Relaxed structures: In4HgTe3

In In4HgTe3, every Te atom was replaced by S or Se. Each began in the structure of In4HgTe3, and the atoms and the lattice relaxed within its symmetry.

In4HgS3 (P2/c), relaxed in PBEsol (VASP):
{"group": "P2/c", "cell": {"a": 7.047, "b": 8.154, "c": 6.782, "beta": 109.55}, "sites": [["Hg", "2e", 0, 0.1281, 0.25], ["In", "4g", 0.2476, 0.381, 0.5029], ["In", "4g", 0.2603, 0.1317, 0.9939], ["S", "2e", 0, 0.3739, 0.75], ["S", "2f", 0.5, 0.1399, 0.75], ["S", "2f", 0.5, 0.3831, 0.25]]}

In4HgSe3 (P2/c), relaxed in PBEsol (VASP):
{"group": "P2/c", "cell": {"a": 7.277, "b": 8.314, "c": 7.021, "beta": 109.2}, "sites": [["Hg", "2e", 0, 0.1296, 0.25], ["In", "4g", 0.2465, 0.3786, 0.4995], ["In", "4g", 0.2552, 0.1242, 0.9991], ["Se", "2e", 0, 0.3709, 0.75], ["Se", "2f", 0.5, 0.1349, 0.75], ["Se", "2f", 0.5, 0.3781, 0.25]]}

In4HgSe3 (P2/c), held on the lattice of In4HgTe3, relaxed in r2SCAN (VASP):
{"group": "P2/c", "cell": {"a": 7.681, "b": 8.805, "c": 7.547, "beta": 109.14}, "sites": [["Hg", "2e", 0, 0.1445, 0.25], ["In", "4g", 0.2554, 0.1411, 0.9842], ["In", "4g", 0.2585, 0.3812, 0.519], ["Se", "2e", 0, 0.3728, 0.75], ["Se", "2f", 0.5, 0.1531, 0.75], ["Se", "2f", 0.5, 0.3832, 0.25]]}

In4HgSe3 (P2/c), held on the lattice of In4HgTe3, relaxed in PBEsol (VASP):
{"group": "P2/c", "cell": {"a": 7.602, "b": 8.678, "c": 7.412, "beta": 109.2}, "sites": [["Hg", "2e", 0, 0.1355, 0.25], ["In", "4g", 0.2533, 0.3824, 0.5124], ["In", "4g", 0.2613, 0.1339, 0.9939], ["Se", "2e", 0, 0.3728, 0.75], ["Se", "2f", 0.5, 0.1381, 0.75], ["Se", "2f", 0.5, 0.3795, 0.25]]}
